Relaxed structures: Al4As2PSb

One point defect at a time was put into Al4As2PSb: P vacancy; As vacancy (site 1 of 2); Al-on-As antisite (site 1 of 2). The perfect cell has 32 atoms. Its lattice was held, and the atoms relaxed.

A neutral P vacancy in Al4As2PSb (Pm), 32-atom cell, spin-polarized, relaxed in PBE (VASP):
31
Lattice="-0.0013 -5.7849 -8.1986 -0.0013 -5.7849 8.1986 -8.2091 5.783 0" pbc="T T T"
As -2.064 -4.386 -6.149
Al -4.226 -3.049 -6.149
Al -1.945 -5.824 -4.097
Sb -4.109 -1.406 -4.086
As -8.056 -1.335 -4.134
Al -6.118 0.36 -4.128
P -6.191 -4.332 -2.134
As -1.973 -4.343 -2.057
Al -8.114 -2.872 -2.122
Al -4.152 -3.063 -2.032
P -6.189 1.453 -1.966
Al -8.113 2.913 -1.977
Sb -4.11 -7.191 -0.013
Al -1.902 -5.735 0.021
Al -6.119 -5.425 0.029
As -8.125 -1.46 -0.04
Al -1.944 -0.039 -0.002
Al -6.188 0.099 0.045
As -8.055 4.45 0.035
Sb -4.147 -1.609 0.165
Al -0.301 -8.46 2.05
As -2.062 -4.306 2.05
Al -4.636 -3.65 2.05
P -6.27 1.456 2.05
Al -8.186 2.969 2.05
Sb -4.147 -1.609 3.935
Al -1.902 -5.735 4.079
As -8.125 -1.46 4.14
Al -6.188 0.099 4.055
Al -4.152 -3.063 6.131
As -1.973 -4.343 6.157

A neutral As vacancy (site 1 of 2) in Al4As2PSb (Pm), 32-atom cell, spin-polarized, relaxed in PBE (VASP):
31
Lattice="-0.0013 -5.7849 -8.1986 -0.0013 -5.7849 8.1986 -8.2091 5.783 0" pbc="T T T"
As -2.017 -4.388 -6.16
Al -4.16 -3.065 -6.199
Sb -4.131 -1.459 -4.099
Al -6.265 0.139 -4.051
Al -1.936 -5.742 -4.044
As -8.171 -1.443 -3.96
Al -8.157 2.952 -2.118
P -6.214 -4.393 -2.041
As -1.976 -4.295 -2.023
Al -4.191 -3.073 -2.006
P -6.249 1.488 -2.036
Al -8.162 -2.978 -1.939
Sb -3.835 -7.149 0
Al -6.166 -5.725 0
Al -1.394 -5.713 0
Sb -4.427 -1.371 0
Al -2.039 -0.041 0
Al -6.763 0.175 0
As -8.17 4.335 0
Al -8.162 -2.978 1.939
P -6.214 -4.393 2.041
As -1.976 -4.295 2.023
Al -4.191 -3.073 2.006
P -6.249 1.488 2.036
Al -8.157 2.952 2.118
Al -1.936 -5.742 4.044
As -8.171 -1.443 3.96
Sb -4.131 -1.459 4.099
Al -6.265 0.139 4.051
As -2.017 -4.388 6.16
Al -4.16 -3.065 6.199

A neutral Al-on-As antisite (site 1 of 2) in Al4As2PSb (Pm), 32-atom cell, relaxed in PBE (VASP):
32
Lattice="-0.0013 -5.7849 -8.1986 -0.0013 -5.7849 8.1986 -8.2091 5.783 0" pbc="T T T"
Al -4.126 -3.06 -6.165
As -2.024 -4.408 -6.116
Al -1.954 -5.775 -4.061
Sb -4.129 -1.475 -4.083
As -8.18 -1.437 -4.088
Al -6.252 0.09 -4.042
Al -8.138 -2.994 -2.153
P -6.204 -4.454 -2.104
As -1.983 -4.256 -2.07
P -6.237 1.549 -2.078
Al -8.164 2.998 -2.07
Al -4.226 -3.105 -2.037
Sb -3.884 -7.171 0
Al -6.203 -5.692 0
Al -1.622 -5.545 0
Al -8.021 -1.76 0
Sb -4.456 -1.424 0
Al -2.049 0.011 0
Al -6.557 0.417 0
As -8.198 4.361 0
Al -4.226 -3.105 2.037
P -6.204 -4.454 2.104
As -1.983 -4.256 2.07
P -6.237 1.549 2.078
Al -8.164 2.998 2.07
Al -8.138 -2.994 2.153
Al -6.252 0.09 4.042
Al -1.954 -5.775 4.061
Sb -4.129 -1.475 4.083
As -8.18 -1.437 4.088
As -2.024 -4.408 6.116
Al -4.126 -3.06 6.165
